Ag13In3 (Amm2)

The starting structure is a calculated one from the Alexandria database (agm005532972).

Method
We optimised the atoms and lattice with plane-wave r2SCAN in our DFT code, keeping the symmetry. For comparison we relaxed it with the hybrid HSE06 (our DFT code) and PBEsol (our DFT code).

Computing times, on virtual CPUs of a shared AMD EPYC server
Method | k-points | One run
r2SCAN (our DFT code) | 4×5×5 | 96 s on 2 CPUs
r2SCAN (VASP) | 4×5×5 | not given
PBEsol (our DFT code) | 4×5×5 | 1.7 min on 1 CPU
r2SCAN+SOC (our DFT code) | 4×5×5 | 2.9 min on 4 CPUs
HISS (our DFT code) | 4×5×5 | 2.5 min on 8 CPUs
HSE06 (our DFT code) | 4×5×5 | 2.6 min on 12 CPUs
One run is the wall time to compute the 16-atom cell from scratch, at fixed geometry with those k-points, plus any analysis of its bands, orbitals and charges, which differs between methods.

HSE06 tends to make a metal's bands too wide and its moments too large, so a GGA is often nearer to measurement. The density of states is a broadened average over interpolated bands, and can be 20% or more from the value at the Fermi level itself.

Structure
The crystal is orthorhombic (Amm2). Its primitive cell in POSCAR format:
Ag13In3
1.0
8.4038 0 0
0 4.1691 -4.1402
0 4.1691 4.1402
Ag In
13 3
Direct
0 0.0012 0.0012
0 0.4932 0.4932
0.5 0.998 0.998
0.2474 0.2414 0.2414
0.7526 0.2414 0.2414
0 0.4917 0.0001
0 0.0001 0.4917
0.5 0.9899 0.4933
0.5 0.4933 0.9899
0.2475 0.7453 0.2468
0.7525 0.2468 0.7453
0.7525 0.7453 0.2468
0.2475 0.2468 0.7453
0.5 0.4798 0.4798
0.2438 0.752 0.752
0.7562 0.752 0.752

Properties
Formation energy (eV/atom): r2SCAN gives −0.029, HSE06 gives −0.046, PBEsol gives −0.040
Volume per atom (Å³): r2SCAN gives 18.13, HSE06 gives 18.51, PBEsol gives 17.51
Bulk modulus (GPa): PBEsol gives 107
Density of states within 0.4 eV of E_F (states/eV per atom): r2SCAN gives 0.28, HSE06 gives 0.26, PBEsol gives 0.30

It has no band gap in r2SCAN. It has none in HISS or HSE06 either. The machine-learned potential MACE-MPA-0 disagrees on the bulk modulus, giving 72 GPa.

Experiment
A sample of this composition has been made, with a cell that fits Fm-3m (Huo et al., 2016).

Stability
At 0 K, PBEsol finds no imaginary vibration at the zone centre.